Relaxed structures: Ru2CoCuAl8

One point defect at a time was put into Ru2CoCuAl8: Cu-on-Al antisite; Ru vacancy (next to 8 Al and 2 Co); N interstitial. The perfect cell has 24 atoms. Its lattice was held, and the atoms relaxed.

A neutral Cu-on-Al antisite in Ru2CoCuAl8 (P4/mmm), 24-atom cell, relaxed in PBE:
24
Lattice="0 -6.002 5.4808 6.002 0 5.4808 -6.002 0 5.4808" pbc="T T T"
Ru -0.049 -0.049 2.747
Al 1.461 -1.459 4.148
Al -1.479 -1.479 4.156
Ru -3.001 -3.001 5.492
Co -0.009 -0.009 5.483
Co 5.978 -0.024 5.486
Al -1.339 -4.468 6.805
Al 1.419 -1.553 6.806
Al -1.458 -1.458 6.805
Al 4.528 -1.474 6.802
Al -4.468 -1.339 6.805
Cu 1.495 -4.507 6.877
Cu -3.006 -3.006 8.204
Cu 3 -3.002 8.213
Al 4.527 -4.55 9.633
Al -1.459 -4.541 9.629
Al 1.458 -4.544 9.56
Al -1.454 -1.454 9.621
Al 1.452 -1.475 9.633
Al -4.549 -4.549 9.764
Ru -2.963 -2.963 10.911
Al -1.553 -4.583 12.287
Al 1.454 -4.548 12.262
Ru 0.015 -5.987 13.699

A neutral Ru vacancy (next to 8 Al and 2 Co) in Ru2CoCuAl8 (P4/mmm), 24-atom cell, relaxed in PBE:
{"group": "I4/mmm", "cell": {"a": 8.488, "c": 10.962}, "sites": [["Al", "16n", 0, 0.2387, 0.3757], ["Al", "16n", 0, 0.2447, 0.13], ["Co", "4e", 0, 0, 0.2551], ["Cu", "4c", 0, 0.5, 0], ["Ru", "2a", 0, 0, 0], ["Ru", "4d", 0, 0.5, 0.25]]}

A neutral N interstitial in Ru2CoCuAl8 (P4/mmm), 24-atom cell, relaxed in PBE:
{"group": "Fmm2", "cell": {"a": 12.004, "b": 12.004, "c": 10.962}, "sites": [["Al", "16e", 0.1085, 0.1138, 0.8765], ["Al", "16e", 0.1221, 0.1323, 0.1302], ["Al", "16e", 0.124, 0.1278, 0.6346], ["Al", "16e", 0.1242, 0.13, 0.3731], ["Co", "8c", 0, 0.2493, 0.2534], ["Cu", "8d", 0.2459, 0, 0.502], ["N", "4a", 0, 0, 0.8966], ["Ru", "8c", 0, 0.2413, 0.5043], ["Ru", "8d", 0.244, 0, 0.2491]]}
